Relaxed structures: ScTi4In5

In ScTi4In5, every In atom was replaced by Mg, Al, Ga or Tl. Each began in the structure of ScTi4In5, and the atoms and the lattice relaxed within its symmetry.

ScTi4In5 (P4/mmm), spin-polarized, relaxed in PBEsol (VASP):
{"group": "P4/mmm", "cell": {"a": 2.993, "c": 21.184}, "sites": [["In", "1d", 0.5, 0.5, 0.5], ["In", "2h", 0.5, 0.5, 0.1072], ["In", "2h", 0.5, 0.5, 0.3036], ["Sc", "1a", 0, 0, 0], ["Ti", "2g", 0, 0, 0.2057], ["Ti", "2g", 0, 0, 0.4014]]}

ScTi4Al5 (P4/mmm), held on the lattice of ScTi4In5, spin-polarized, relaxed in PBEsol (VASP):
{"group": "P4/mmm", "cell": {"a": 2.993, "c": 21.184}, "sites": [["Al", "1d", 0.5, 0.5, 0.5], ["Al", "2h", 0.5, 0.5, 0.111], ["Al", "2h", 0.5, 0.5, 0.3053], ["Sc", "1a", 0, 0, 0], ["Ti", "2g", 0, 0, 0.2082], ["Ti", "2g", 0, 0, 0.4022]]}
